Monoclinic Ru4PtCu4Al3 from first principles

Ru4PtCu4Al3 was modelled from Ru4IrCu4Al3 (Cm; itself made from Al2Cu by substitution) by replacing Ir by Pt.

PBE: plane-wave DFT (our DFT code), gave the structure
SevenNet-0: machine-learned potential, relaxed for itself
r2SCAN: meta-GGA DFT (our DFT code), at the PBE geometry
LDA: plane-wave DFT (GPAW), at the PBE geometry

Computing times, on virtual CPUs of a shared Intel Xeon (Granite Rapids) server
Method | k-points | One run
PBE (our DFT code) | 9×9×4 | 2 min on 16 CPUs
LDA (GPAW) | 9×9×4 | not given
r2SCAN (our DFT code) | 9×9×4 | 3.6 min on 6 CPUs
SevenNet-0 | n/a | under 1 s on 1 CPU
One run is the wall time to compute the 12-atom cell from scratch, at fixed geometry with those k-points, plus any analysis of its bands, orbitals and charges, which differs between methods.

The density of states is a broadened average over interpolated bands, and can be 20% or more from the value at the Fermi level itself. The spins were started parallel, and another order may lie lower.

The crystal is monoclinic, Cm (No. 8), with a = 8.191 Å, b = 4.773 Å, c = 8.495 Å, β = 102.0°. Its sites are Al 2a (0.776, 0, 0.897), 2a (0.581, 0, 0.302), 2a (0.308, 0, 0.064); Cu 4b (0.056, 0.250, 0.034), 4b (0.459, 0.253, 0.495); Ru 2a (0.105, 0, 0.767), 2a (0.413, 0, 0.765), 2a (0.193, 0, 0.329), 2a (0.857, 0, 0.206); Pt 2a (0.735, 0, 0.610).

At 0 K, SevenNet-0 finds a vibration that is very soft or unstable.

Property | PBE | SevenNet-0 | r2SCAN | LDA
Formation energy (eV/atom) | −0.072 | −0.146 | n/a | n/a
Spin moment per atom (μB) | 0.06 | n/a | 0.20 | 0.00
Volume per atom (Å³) | 13.54 | 13.70 | n/a | n/a
Density of states within 0.4 eV of E_F (states/eV per atom) | 0.81 | n/a | 0.65 | 0.83

It has no band gap in PBE, and the states at the Fermi level are mainly Ru d.